CaLaNi2S6 (Fm-3m)

This crystal was derived from CaLaCo2O6 (Fm-3m) by replacing Co by Ni, then replacing O by S.

How was it computed?
PBEsol: plane-wave DFT (VASP), gave the structure

Computing times, on virtual CPUs of a shared server
Method | k-points | One run
PBEsol (VASP) | 8×8×8 | 3.8 min on 1 CPU
One run is the wall time to compute the 10-atom cell from scratch, at fixed geometry with those k-points, plus any analysis of its bands, orbitals and charges, which differs between methods.

A machine-learned potential finds that this structure, once disturbed, distorts and gains at least 125 meV per atom. The density of states is a broadened average over interpolated bands, and can be 20% or more from the value at the Fermi level itself. The properties listed below are for a state with no moment on Ni. The formation energy's elemental references include the S8 molecule.

Where are the atoms?
The crystal is cubic (Fm-3m). Its primitive cell in POSCAR format:
CaLaNi2S6
1.0
0 4.4744 4.4744
4.4744 0 4.4744
4.4744 4.4744 0
S Ca Ni La
6 1 2 1
Direct
0 0.5 0
0.5 0 0.5
0.5 0 0
0 0.5 0.5
0 0 0.5
0.5 0.5 0
0.5 0.5 0.5
0.25 0.25 0.25
0.75 0.75 0.75
0 0 0

What does the calculation predict?
Formation energy (eV/atom): PBEsol gives −0.924
Volume per atom (Å³): PBEsol gives 17.92
Density of states at E_F (states/eV per atom): PBEsol gives 0.65

It has no band gap in PBEsol, and the states at the Fermi level are mainly S p.